Zr4Si5Ge3 (Cm)

This crystal was built from ZrGe2 (Cmcm) by replacing 62.5% of the Ge by Si in an ordered pattern.

Method
Structure relaxed by PBEsol in the program VASP. Relaxed separately: the machine-learned potential MACE-MPA-0.

Computing times, on virtual CPUs of a shared server
Method | k-points | One run
PBEsol (VASP) | 6×6×4 | not given
r2SCAN (GPAW) | 6×6×4 | 3.8 min on 6 CPUs
MACE-MPA-0 | n/a | under 1 s on 1 CPU
One run is the wall time to compute the 12-atom cell from scratch, at fixed geometry with those k-points, plus any analysis of its bands, orbitals and charges, which differs between methods.

The density of states is a broadened average over interpolated bands, and can be 20% or more from the value at the Fermi level itself.

Structure
The crystal is monoclinic (Cm). Its primitive cell in extended XYZ format, in Å:
12
Lattice="-3.7208 -3.6943 0.0002 3.7208 -3.6943 -0.0002 -1.8608 0 7.3578" pbc="T T T"
Ge 0 -4.618 6.532
Ge -1.86 -4.618 3.672
Ge -1.859 -0.924 3.673
Si -3.72 -4.618 6.582
Si 1.86 -2.756 0.813
Si -1.861 -2.785 0.813
Si -0.002 -6.466 3.677
Si -0.002 -2.77 3.677
Zr 0 -4.618 1.533
Zr -0.002 -0.924 1.536
Zr -1.86 -6.465 5.82
Zr -1.86 -2.771 5.82

Stability
At 0 K, MACE-MPA-0 finds no imaginary vibration in a supercell of 48 atoms. Its PBEsol energy of mixing from ZrGe2 and ZrSi2 in the Cmcm structure is +12 meV/atom.

Properties
Property | PBEsol | MACE-MPA-0
Formation energy (eV/atom) | −0.726 | −0.627
Volume per atom (Å³) | 16.86 | 17.19
Bulk modulus (GPa) | n/a | 131
Density of states within 0.4 eV of E_F (states/eV per atom) | 0.26 | n/a

It has no band gap in PBEsol.